Computed properties of Ti2NbVSi4 (Pmm2)

The starting structure is that of TiSi (Pmm2), with 1/4 of the Ti replaced by V and 1/4 of the Ti replaced by Nb in one ordered arrangement.

PBE: plane-wave DFT (VASP), gave the structure
PET-OMat-S: machine-learned potential, relaxed for itself

Computing times, on virtual CPUs of a shared server
Method | k-points | One run
PBE (VASP) | 11×5×8 | 4.7 min on 1 CPU
TPSS (VASP) | 11×5×8 | 3.7 min on 4 CPUs
PET-OMat-S | n/a | under 1 s on 1 CPU
One run is the wall time to compute the 8-atom cell from scratch, at fixed geometry with those k-points, plus any analysis of its bands, orbitals and charges, which differs between methods.

A machine-learned potential finds that this structure, once disturbed, distorts and gains at least 208 meV per atom. The density of states is a broadened average over interpolated bands, and can be 20% or more from the value at the Fermi level itself.

The crystal is orthorhombic (Pmm2). Its primitive cell in POSCAR format:
Ti2NbVSi4
1.0
3.5127 0 0
0 7.5407 0
0 0 4.4166
Si Ti V Nb
4 2 1 1
Direct
0 0.7457 0.5517
0 0.2543 0.5517
0.5 0.2468 0.0715
0.5 0.7532 0.0715
0.5 0 0.5475
0 0 0.0429
0.5 0.5 0.5354
0 0.5 0.0337

At 0 K, PET-OMat-S finds almost no stiffness against one strain.

Formation energy (eV/atom): PBE gives −0.408, PET-OMat-S gives −0.404
Volume per atom (Å³): PBE gives 14.62, PET-OMat-S gives 14.81
Density of states at E_F (states/eV per atom): PBE gives 0.63

It has no band gap in PBE, and the states at the Fermi level are mainly Ti d and V d.